Relaxed structures: NaSnF2Cl

Films of NaSnF2Cl were cut with (001), (010) or (110) faces. Each has the bulk's composition, and bare surfaces. Indices refer to the conventional cell of the ordered crystal (P21/m). The in-plane lattice was held at the bulk's, and all atoms relaxed.

The (001) surface of NaSnF2Cl (P21/m), 7.7 Å film, relaxed in PBEsol:
10
Lattice="6.1933 0 0 0 3.9662 0 0 0 19.1363" pbc="T T F"
Sn 4.602 0.992 6.646
F 5.78 2.975 6.559
Cl 3.104 2.975 8.09
F 5.602 0.992 8.455
Na 0.478 2.975 8.796
Na 4.195 0.992 10.34
F 5.264 2.975 10.682
Cl 1.568 0.992 11.046
Sn 0.071 2.975 12.49
F 5.086 0.992 12.577

The (010) surface of NaSnF2Cl (P21/m), 9.9 Å film, relaxed in PBEsol:
25
Lattice="7.8883 0.0002 0 -1.1935 6.0772 0 0 0 20.9324" pbc="T T F"
F 2.852 0.035 6.429
Sn -0.093 4.953 6.352
F 6.995 0.221 6.645
Na 3.692 5.094 6.59
Cl 5.331 2.917 6.747
Cl 1.509 3.186 7.55
Sn 6.691 1.428 8.395
F -0.212 5.594 8.393
F 5.038 0.092 8.507
Na 2.998 1.086 8.487
Cl 4.557 2.55 10.466
Sn -0.184 4.588 10.466
Na 3.733 5.097 10.466
F 5.994 5.811 10.466
F 1.46 5.901 10.466
F 5.038 0.092 12.425
Na 2.998 1.086 12.445
Sn 6.691 1.428 12.537
F -0.212 5.594 12.54
Cl 1.509 3.186 13.383
Cl 5.331 2.917 14.185
F 6.995 0.221 14.288
Na 3.692 5.094 14.342
F 2.852 0.035 14.504
Sn -0.093 4.953 14.581

The (110) surface of NaSnF2Cl (P21/m), 10.0 Å film, relaxed in PBEsol:
30
Lattice="7.8883 0.0001 0 -1.1935 7.257 0 0 0 22.7727" pbc="T T F"
Cl 4.644 3.023 6.079
Sn 6.745 1.607 6.383
Na 3.251 0.793 6.793
F 5.453 0.274 7.271
F 1.026 0.537 7.305
F 6.943 2.292 8.373
Cl 1.847 5.741 8.668
F 2.915 1.6 8.902
Sn 1.326 0.307 9.403
Na 4.965 0.647 9.525
Sn 6.895 3.971 9.949
Na 3.057 3.599 10.013
F 5.29 2.724 10.488
F 0.776 2.669 10.56
Cl 4.839 5.849 10.918
Cl 3.049 0.654 11.854
F 7.112 3.834 12.212
F 2.598 3.779 12.284
Sn 0.994 2.532 12.823
Na 4.831 2.904 12.76
Na 2.924 5.856 13.248
Sn 6.563 6.196 13.369
F 4.973 4.903 13.871
Cl 6.042 0.762 14.104
F 0.946 4.211 14.4
F 6.862 5.966 15.468
F 2.435 6.229 15.502
Na 4.637 5.711 15.98
Sn 1.143 4.896 16.39
Cl 3.245 3.48 16.693
